Relaxed structures: In5GaP4As2

One point defect at a time was put into In5GaP4As2: P vacancy (site 2 of 4); As vacancy (next to 4 In); P interstitial. The perfect cell has 24 atoms. Its lattice was held, and the atoms relaxed.

In5GaP4As2 (P1), relaxed in PBEsol (VASP):
24
Lattice="-2.3954 4.1581 6.7871 2.3954 4.1581 -6.7871 -10.7836 2.079 -0.0015" pbc="T T T"
In 2.374 4.158 -6.754
In -1.527 4.16 -5.611
In -5.675 4.157 -4.473
P -5.146 6.236 -3.123
In -2.744 2.078 -2.271
In -2.744 6.236 -2.271
As -9.244 6.237 -2.117
In -6.779 6.238 -1.198
P -2.399 4.157 -0.852
In -0.022 4.158 0.033
As -6.397 4.159 0.312
As -6.397 8.317 0.312
In -3.923 4.16 1.176
P -10.486 4.158 1.499
P -10.486 8.316 1.499
In -8.07 4.157 2.314
P -3.471 2.08 2.581
P -3.471 6.238 2.581
Ga -1.228 2.08 3.335
Ga -1.228 6.238 3.335
P -7.542 6.236 3.664
As -11.639 6.237 4.67
In -9.175 6.238 5.589
P -4.794 4.157 5.935

A neutral P vacancy (site 2 of 4) in In5GaP4As2 (P1), 24-atom cell, spin-polarized, relaxed in PBEsol (VASP):
23
Lattice="-2.3954 4.1581 6.7871 2.3954 4.1581 -6.7871 -10.7836 2.079 -0.0015" pbc="T T T"
In -1.167 4.162 -5.776
In -5.592 4.196 -4.523
P -1.049 6.218 -4.21
P -5.088 6.26 -3.097
In -2.799 2.201 -2.401
In -2.662 6.339 -2.223
As -9.239 6.239 -2.1
In -6.767 6.27 -1.198
P -2.385 4.172 -0.85
In -0.512 8.235 0.027
In -10.784 6.208 0.07
As -6.397 4.173 0.306
As -6.183 8.316 0.318
In -3.921 4.138 1.188
P -10.554 4.084 1.477
P -10.495 8.311 1.514
In -8.111 4.115 2.271
P -3.424 6.237 2.561
Ga -1.222 2.115 3.365
Ga -11.975 8.26 3.399
P -7.638 6.223 3.652
As -11.777 6.212 4.811
In -9.244 6.218 5.646

A neutral As vacancy (next to 4 In) in In5GaP4As2 (P1), 24-atom cell, spin-polarized, relaxed in PBEsol (VASP):
23
Lattice="-2.3954 4.1581 6.7871 2.3954 4.1581 -6.7871 -10.7836 2.079 -0.0015" pbc="T T T"
P -1.111 6.112 -4.335
In -5.852 4.192 -4.182
Ga 1.136 6.187 -3.478
Ga 1.2 2.126 -3.413
P -5.129 6.315 -3.084
In -2.724 2.095 -2.304
In -2.687 6.206 -2.343
As -9.083 6.291 -2.05
P -2.387 4.161 -0.857
In -6.57 6.608 -0.931
In -0.054 0.025 0.019
In -10.78 6.225 -0.005
As -6.374 4.172 0.196
In -4.183 8.213 0.956
In -3.931 4.129 1.187
P -10.481 4.162 1.49
P -10.502 8.324 1.477
In -8.024 4.169 2.217
P -3.479 6.267 2.532
P -7.559 6.204 3.694
As -11.646 6.205 4.663
In -9.158 5.979 5.746
P -4.827 4.14 5.87

A neutral P interstitial in In5GaP4As2 (P1), 24-atom cell, relaxed in PBEsol (VASP):
25
Lattice="-2.3954 4.1581 6.7871 2.3954 4.1581 -6.7871 -10.7836 2.079 -0.0015" pbc="T T T"
In -1.409 4.107 -5.52
In -5.483 4.314 -4.275
P -1.119 6.221 -4.131
Ga 1.095 6.233 -3.383
Ga 1.021 2.114 -3.329
P -5.161 6.379 -2.925
In -2.739 6.218 -2.157
As -9.257 6.229 -2.071
In -6.821 2.062 -1.052
In -6.834 6.292 -1.025
P -2.571 4.055 -0.849
P -2.386 8.329 -0.814
In 0.017 0.175 -0.078
In -0.174 3.965 -0.061
As -6.431 4.167 0.4
As -6.257 8.345 0.451
P -9.546 8.357 0.668
P -0.848 6.183 1.236
In -3.955 4.163 1.278
P -10.535 4.148 1.586
In -8.12 4.185 2.361
P -3.632 6.212 2.738
P -7.731 6.271 3.714
In -5.381 6.166 4.541
As -11.591 6.274 4.619
